Relaxed structures: SeO2

In SeO2, every Se atom was replaced by S or Te. Each began in the structure of SeO2, and the atoms and the lattice relaxed within its symmetry.

SO2 (Pmc21), unstable to distortion according to a learned potential, relaxed in PBE+D3(BJ) (GPAW) (doubtful):
{"group": "Pmc2_1", "cell": {"a": 4.864, "b": 4.601, "c": 7.744}, "sites": [["O", "2a", 0, 0.2451, 0.7017], ["O", "2b", 0.5, 0.4424, 0.9797], ["O", "4c", 0.2507, 0.1615, 0.3323], ["S", "2a", 0, 0.0868, 0.8653], ["S", "2b", 0.5, 0.2408, 0.4785]]}

TeO2 (Pmc21), unstable to distortion according to a learned potential, relaxed in PBE+D3(BJ) (GPAW) (doubtful):
{"group": "Pmc2_1", "cell": {"a": 5.345, "b": 4.388, "c": 7.862}, "sites": [["O", "2a", 0, 0.22, 0.6489], ["O", "2b", 0.5, 0.3111, 0.9601], ["O", "4c", 0.2495, 0.2, 0.3422], ["Te", "2a", 0, 0.1195, 0.8791], ["Te", "2b", 0.5, 0.2791, 0.5175]]}
